Relaxed structures: MgYSc2O

One point defect at a time was put into MgYSc2O: O vacancy; Mg-on-Y antisite; Sc interstitial. The perfect cell has 30 atoms. Its lattice was held, and the atoms relaxed.

MgYSc2O (started in P4/mmm), relaxed in PBEsol:
{"group": "Pmmm", "cell": {"a": 4.476, "b": 4.477, "c": 4.734}, "sites": [["Mg", "1f", 0.5, 0.5, 0], ["O", "1c", 0, 0, 0.5], ["Sc", "1d", 0.5, 0, 0.5], ["Sc", "1g", 0, 0.5, 0.5], ["Y", "1a", 0, 0, 0]]}

A neutral O vacancy in MgYSc2O (P4/mmm), 30-atom cell, relaxed in r2SCAN:
{"group": "C2/m", "cell": {"a": 13.155, "b": 9.041, "c": 10.571, "beta": 111.26}, "sites": [["Mg", "4f", 0.25, 0.25, 0.5], ["Mg", "8j", 0.0844, 0.2491, 0.8328], ["O", "2d", 0, 0.5, 0.5], ["O", "4i", 0.163, 0.5, 0.1641], ["O", "4i", 0.1663, 0, 0.1648], ["Sc", "2a", 0, 0, 0], ["Sc", "2b", 0, 0.5, 0], ["Sc", "4h", 0, 0.2564, 0.5], ["Sc", "4i", 0.1683, 0.5, 0.6673], ["Sc", "4i", 0.1728, 0, 0.6724], ["Sc", "8j", 0.1645, 0.249, 0.1653], ["Y", "4i", 0.0819, 0.5, 0.3324], ["Y", "4i", 0.0832, 0, 0.3337], ["Y", "4i", 0.2486, 0.5, 0.9996]]}

A neutral O vacancy in MgYSc2O (P4/mmm), 30-atom cell, relaxed in PBEsol:
{"group": "C2/m", "cell": {"a": 13.03, "b": 8.951, "c": 10.472, "beta": 111.29}, "sites": [["Mg", "4f", 0.25, 0.25, 0.5], ["Mg", "8j", 0.0843, 0.2494, 0.833], ["O", "2d", 0, 0.5, 0.5], ["O", "4i", 0.1634, 0.5, 0.1642], ["O", "4i", 0.1663, 0, 0.165], ["Sc", "2a", 0, 0, 0], ["Sc", "2b", 0, 0.5, 0], ["Sc", "4h", 0, 0.2562, 0.5], ["Sc", "4i", 0.1681, 0.5, 0.6671], ["Sc", "4i", 0.1724, 0, 0.6723], ["Sc", "8j", 0.1648, 0.2492, 0.1656], ["Y", "4i", 0.0822, 0.5, 0.3326], ["Y", "4i", 0.0835, 0, 0.3331], ["Y", "4i", 0.2488, 0.5, 0.9996]]}

A neutral Mg-on-Y antisite in MgYSc2O (P4/mmm), 30-atom cell, relaxed in r2SCAN:
{"group": "C2/m", "cell": {"a": 13.155, "b": 9.041, "c": 10.571, "beta": 111.26}, "sites": [["Mg", "2a", 0, 0, 0], ["Mg", "4h", 0, 0.2487, 0.5], ["Mg", "8j", 0.1649, 0.2469, 0.1647], ["O", "4i", 0.0834, 0, 0.835], ["O", "4i", 0.0839, 0.5, 0.8328], ["O", "4i", 0.2498, 0.5, 0.4985], ["Sc", "4f", 0.25, 0.25, 0.5], ["Sc", "4i", 0.0822, 0.5, 0.3319], ["Sc", "4i", 0.0833, 0, 0.3308], ["Sc", "4i", 0.2499, 0, 0.0016], ["Sc", "8j", 0.0841, 0.2492, 0.8356], ["Y", "2b", 0, 0.5, 0], ["Y", "4i", 0.1655, 0.5, 0.6648], ["Y", "4i", 0.1676, 0, 0.6679]]}

A neutral Mg-on-Y antisite in MgYSc2O (P4/mmm), 30-atom cell, relaxed in PBEsol:
{"group": "C2/m", "cell": {"a": 13.03, "b": 8.951, "c": 10.472, "beta": 111.29}, "sites": [["Mg", "2a", 0, 0, 0], ["Mg", "4h", 0, 0.2484, 0.5], ["Mg", "8j", 0.1645, 0.2466, 0.1647], ["O", "4i", 0.0836, 0, 0.835], ["O", "4i", 0.0839, 0.5, 0.8329], ["O", "4i", 0.2496, 0.5, 0.4988], ["Sc", "4f", 0.25, 0.25, 0.5], ["Sc", "4i", 0.0818, 0.5, 0.332], ["Sc", "4i", 0.0828, 0, 0.3322], ["Sc", "4i", 0.2497, 0.5, 0.998], ["Sc", "8j", 0.0844, 0.2494, 0.8351], ["Y", "2b", 0, 0.5, 0], ["Y", "4i", 0.1657, 0.5, 0.6647], ["Y", "4i", 0.1692, 0, 0.669]]}

A neutral Sc interstitial in MgYSc2O (P4/mmm), 30-atom cell, relaxed in r2SCAN:
31
Lattice="-4.5208 4.5205 4.7775 -4.5208 -4.5205 4.7775 4.5208 0 9.5551" pbc="T T T"
Sc -2.187 -0.323 2.374
O 0 0 2.389
Mg -2.26 -2.26 4.778
Y -0.05 0.007 4.788
Mg -2.26 2.26 4.778
Sc -4.268 2.267 7.146
Sc -4.773 -2.267 7.187
Sc 0.05 -2.143 7.186
Sc -2.374 -0.215 7.182
O -4.521 0 7.166
Sc -6.668 0.215 7.15
O -0.358 0.189 7.197
Sc 1.638 1.018 7.214
Sc -0.62 2.422 7.202
Mg -2.285 -2.189 9.505
Y -8.991 -0.007 9.545
Mg -2.396 2.194 9.519
Y -4.555 -0.028 9.601
Y -0.046 -0.018 9.598
Sc -0.05 -2.378 11.924
O 0.12 -0.104 11.934
Sc -2.26 0 11.944
Sc 0.62 2.099 11.908
Sc -1.638 3.503 11.896
O -4.641 0.104 11.954
Sc -6.855 0.323 11.958
Y -4.475 0.018 14.289
Y 0.034 0.028 14.287
Mg -2.125 -2.194 14.368
Mg -2.236 2.189 14.382
O -4.163 -0.189 16.691

A neutral Sc interstitial in MgYSc2O (P4/mmm), 30-atom cell, relaxed in PBEsol:
31
Lattice="-4.4769 4.4757 4.7335 -4.4769 -4.4757 4.7335 4.4769 0 9.4671" pbc="T T T"
Sc -2.173 -0.27 2.372
O 0 0 2.367
Mg -2.238 -2.238 4.734
Y -0.031 0.002 4.729
Mg -2.238 2.238 4.734
Sc -4.663 -2.245 7.11
Sc 0.02 -2.131 7.114
Sc -2.338 -0.17 7.091
O -4.477 0 7.1
Sc -6.616 0.17 7.109
O -0.319 0.184 7.111
Sc 1.65 1.031 7.106
Sc -4.29 2.245 7.091
Sc -0.539 2.413 7.123
Mg -2.251 -2.155 9.371
Mg -2.347 2.181 9.411
Y -8.922 -0.002 9.471
Y -4.494 -0.007 9.502
Y -0.031 -0.013 9.5
Sc -0.02 -2.344 11.82
O 0.084 -0.103 11.829
Sc -2.238 0 11.834
O -4.561 0.103 11.839
Sc -6.78 0.27 11.828
Sc 0.539 2.063 11.811
Sc -1.65 3.444 11.828
Y -4.446 0.013 14.168
Y 0.017 0.007 14.166
Mg -2.13 -2.181 14.257
Mg -2.226 2.155 14.297
O -4.157 -0.184 16.557
